SrBi2Sc2O7 (R32)

This crystal was derived from SrBi2Al2O7 (R32) by replacing Al by Sc.

r2SCAN: meta-GGA DFT (our DFT code), gave the structure
HSE06: hybrid DFT (our DFT code), at the r2SCAN geometry
PBEsol: plane-wave DFT (our DFT code), relaxed for itself
MACE-MPA-0: machine-learned potential, relaxed for itself

Computing times, on virtual CPUs of a shared AMD EPYC server
Method | k-points | One run
r2SCAN (our DFT code) | 5×5×5 | 60 s on 1 CPU
PBEsol (our DFT code) | 5×5×5 | 38 s on 1 CPU
r2SCAN (our DFT code, second run) | 5×5×5 | 31 s on 1 CPU
MS-PBEl (VASP) | 5×5×5 | not given
HSE06 (our DFT code) | 3×3×3 | 64 s on 1 CPU
DD-r2SCANH (our DFT code) | 3×3×3 | 57 s on 2 CPUs
HSE06+BSE (VASP) | 5×5×5 | not given
MACE-MPA-0 | n/a | under 1 s on 1 CPU
One run is the wall time to compute the 12-atom cell from scratch, at fixed geometry with those k-points, plus any analysis of its bands, orbitals and charges, which differs between methods. One run of DD-r2SCANH (our DFT code) leaves out the run for its permittivity. The time of a method with +BSE in its name includes its semilocal bands and screening, but not the run whose gap it borrows.

Spin-orbit coupling is left out of the properties listed below, though the crystal holds Bi.

Band gap (eV): r2SCAN gives 3.96, HSE06 gives 4.64, PBEsol gives 3.47
Formation energy (eV/atom): r2SCAN gives −2.505, PBEsol gives −2.356, MACE-MPA-0 gives −2.471
Volume per atom (Å³): r2SCAN gives 18.74, PBEsol gives 18.47, MACE-MPA-0 gives 19.64
Harmonic-mean electron mass (m_e): r2SCAN gives 1.560, PBEsol gives 1.625
Mean electronic permittivity: r2SCAN gives 3.58, PBEsol gives 3.88
Highest TO phonon at Γ (cm⁻¹): r2SCAN gives 780, PBEsol gives 775, MACE-MPA-0 gives 755

In r2SCAN the gap is indirect; the valence edge is mainly O p; the conduction edge is mainly Bi p and O p. The hybrid DD-r2SCANH in our DFT code disagrees on the band gap, giving 5.81 eV. Excitons were added by the Bethe-Salpeter equation (HSE06+BSE, in VASP), on PBEsol bands moved rigidly to the gap of HSE06. In tests, such excitons' binding energies lay up to 35% above those of published calculations. The ions are held still. In a polar crystal their screening weakens the real binding, at times severalfold if it is well under 1 eV. The equation's k-mesh and limited bands can put its refractive index 5% off, or 10% near the absorption edge. HSE06's gap is often 1 to 3 eV too narrow in a wide-gap crystal, and about 1 eV in a thin film, which puts the excitons too low by as much, and an index up to 15% too high. In HSE06+BSE, the lowest direct exciton's binding energy is 0.82 eV, the lowest bright exciton's energy is 3.95 eV and the mean refractive index at 589 nm is 2.09. The binding energy counts from the smallest direct gap, and that exciton is bright.

At 0 K, r2SCAN finds it unstable, with imaginary vibration at the zone centre (down to 32i cm⁻¹).

Trigonal, R32 (No. 155, hexagonal axes), with a = 5.737 Å, c = 23.665 Å
O 3b (0, 0, 1/2), 18f (0.3674, 0.0204, 0.0654)
Sc 6c (0, 0, 0.4185)
Sr 3a (0, 0, 0)
Bi 6c (0, 0, 0.2213)

Sr has 6 O at 2.57 Å; Sc has 4 O at 1.93 to 1.99 Å; Bi has 3 O at 2.07 Å.